Cubic Re2CoGa from first principles

This crystal was built from Fe2CoGa (Fm-3m) by replacing Fe by Re.

PBEsol: plane-wave DFT (VASP), gave the structure
MACE-MPA-0: machine-learned potential, relaxed for itself
r2SCAN: meta-GGA DFT (VASP), at the PBEsol geometry

Computing times, on virtual CPUs of a shared server
Method | k-points | One run
PBEsol (VASP) | 11×11×11 | 1.9 min on 1 CPU
r2SCAN (VASP) | 11×11×11 | 7.8 min on 2 CPUs
MACE-MPA-0 | n/a | under 1 s on 1 CPU
One run is the wall time to compute the 4-atom cell from scratch, at fixed geometry with those k-points, plus any analysis of its bands, orbitals and charges, which differs between methods.

A machine-learned potential finds that this structure, once disturbed, distorts and gains at least 192 meV per atom. The density of states is a broadened average over interpolated bands, and can be 20% or more from the value at the Fermi level itself. Bulk Re2CoGa was computed with parallel spins. At its relaxed geometry under PBEsol, the lower of two antiparallel starts ends about 25 meV per magnetic atom higher, and no other order was tried.

The crystal is cubic (Fm-3m). Its primitive cell in POSCAR format:
Re2CoGa
1.0
0 2.973 2.973
2.973 0 2.973
2.973 2.973 0
Re Co Ga
2 1 1
Direct
0.75 0.75 0.75
0.25 0.25 0.25
0 0 0
0.5 0.5 0.5

Property | PBEsol | MACE-MPA-0 | r2SCAN
Formation energy (eV/atom) | 0.265 | 0.302 | n/a
Spin moment per atom (μB) | 0.29 | n/a | 0.39
Volume per atom (Å³) | 13.14 | 13.63 | n/a
Density of states at E_F (states/eV per atom) | 1.35 | n/a | 1.13
Highest phonon at Γ (cm⁻¹) | 245 | 196 | n/a

It has no band gap in PBEsol, and the states at the Fermi level are mainly Re d and Co d. Local-orbital PBE in the program CP2K has no result, as it failed a test of convergence.

At 0 K, PBEsol finds no imaginary vibration at the zone centre, though MACE-MPA-0 finds it unstable against strain. In PBEsol it is unstable against its elements.